Nb5W4 (I4/mmm)

The starting structure is a calculated one from the Alexandria database (agm003292568).

Method
Our DFT code relaxed the cell in r2SCAN, with our DFT code's soft PAW datasets, plane waves to 500 eV, Gaussian smearing of 0.1 eV. That geometry also served for the hybrid HSE06 (our DFT code). A copy was also relaxed with PBEsol (our DFT code) and the machine-learned potential SevenNet-l3i5.

Computing times, on virtual CPUs of a shared Intel Xeon server
Method | k-points | One run
r2SCAN (our DFT code) | 10×10×10 | 90 s on 2 CPUs
r2SCAN (VASP) | 10×10×10 | not given
PBEsol (our DFT code) | 10×10×10 | 2 min on 1 CPU
r2SCAN+SOC (our DFT code) | 10×10×10 | 3 min on 4 CPUs
HSE06 (our DFT code) | 10×10×10 | 2.5 min on 16 CPUs
SevenNet-l3i5 | n/a | under 1 s on 1 CPU
One run is the wall time to compute the 9-atom cell from scratch, at fixed geometry with those k-points, plus any analysis of its bands, orbitals and charges, which differs between methods.

HSE06 tends to make a metal's bands too wide and its moments too large, so a GGA is often nearer to measurement. The density of states is a broadened average over interpolated bands, and can be 20% or more from the value at the Fermi level itself.

Structure
The crystal is tetragonal (I4/mmm). Its primitive cell in POSCAR format:
Nb5W4
1.0
0 0 -3.2232
4.865 -4.865 -1.6116
-4.865 -4.865 1.6116
Nb W
5 4
Direct
0 0 0
0.672 0.328 0.672
0.328 0.672 0.328
0 0.672 0.672
0 0.328 0.328
0.6688 0 0.3376
0.3312 0 0.6624
0.3312 0.3376 0
0.6688 0.6624 0

Stability
At 0 K, PBEsol finds no imaginary vibration at the zone centre.

Properties
Property | r2SCAN | HSE06 | PBEsol | SevenNet-l3i5
Formation energy (eV/atom) | −0.042 | n/a | −0.051 | −0.076
Volume per atom (Å³) | 16.95 | n/a | 16.59 | 17.27
Bulk modulus (GPa) | n/a | n/a | 237 | 209
Density of states at E_F (states/eV per atom) | 0.77 | 0.68 | 0.74 | n/a
Shear modulus (GPa) | n/a | n/a | 78 | 45
Debye temperature from elasticity (K) | n/a | n/a | 317 | 244
Highest phonon at Γ (cm⁻¹) | n/a | n/a | 244 | 187

It has no band gap in r2SCAN, and the states at the Fermi level are mainly Nb d and W d. It has none in HSE06 either.